Monoclinic InSb3STe5 from first principles

The starting structure is that of Sb2Te3 (R-3m), with 1/4 of the Sb replaced by In and 1/6 of the Te replaced by S in one ordered arrangement.

We optimised the atoms and lattice with plane-wave r2SCAN+D3(BJ) in our DFT code, keeping the symmetry. For comparison we relaxed it with the hybrid HSE06+D3 (VASP).

Computing times, on virtual CPUs of a shared AMD EPYC server
Method | k-points | One run
r2SCAN+D3(BJ) (our DFT code) | 6×4×6 | 1.7 min on 2 CPUs
r2SCAN+D3(BJ) (VASP) | 6×4×6 | not given
r2SCAN+D4 (VASP) | 6×4×6 | not given
HSE06+D3 (VASP) | 4×2×4 | not given
HISS (our DFT code) | 3×2×3 | 51 s on 2 CPUs
One run is the wall time to compute the 10-atom cell from scratch, at fixed geometry with those k-points, plus any analysis of its bands, orbitals and charges, which differs between methods. Semilocal runs correct the energies, forces and stresses of HSE06+D3 (VASP) for a coarse k-mesh, and a single run's time leaves them out.

Spin-orbit coupling is left out of the properties listed below, though the crystal holds Sb and Te. The formation energy's elemental references include the S8 molecule. HSE06+D3 (VASP): In tests on layered crystals, this functional mostly had a layer's own lattice within 1%, but put the layers 2 to 3% too far apart. The HSE06+D3 k-mesh is coarse, which can put its gap about 0.05 eV off.

Property | Method and value
Band gap (eV) | r2SCAN+D3(BJ) gives 0.43, HSE06+D3 gives 0.60
Formation energy (eV/atom) | r2SCAN+D3(BJ) gives −0.225
Volume per atom (Å³) | r2SCAN+D3(BJ) gives 31.23, HSE06+D3 gives 30.89
Harmonic-mean electron mass (m_e) | r2SCAN+D3(BJ) gives 0.204

In r2SCAN+D3(BJ) the gap is indirect; the valence edge is mainly Te p. rVV10 in our DFT code disagrees on the band gap, giving 0.11 eV. The machine-learned potential PET-OMAD-S+D3(BJ) disagrees on the volume per atom, giving 27.98 Å³.

At 0 K, rVV10 in our DFT code finds no imaginary vibration at the zone centre.

{"space_group": "Cm (No. 8)", "abc_angstrom": [20.363, 4.191, 7.361], "angles": [90, 96.22, 90], "sites": [["S", "2a", 0.9962, 0, 0.9663], ["In", "2a", 0.4167, 0, 0.8178], ["Sb", "2a", 0.0849, 0, 0.7172], ["Sb", "2a", 0.5956, 0, 0.1968], ["Sb", "2a", 0.9015, 0, 0.3025], ["Te", "2a", 0.8315, 0, 0.6167], ["Te", "2a", 0.6769, 0, 0.8929], ["Te", "2a", 0.3244, 0, 0.0958], ["Te", "2a", 0.1739, 0, 0.3881], ["Te", "2a", 0.4983, 0, 0.5059]]}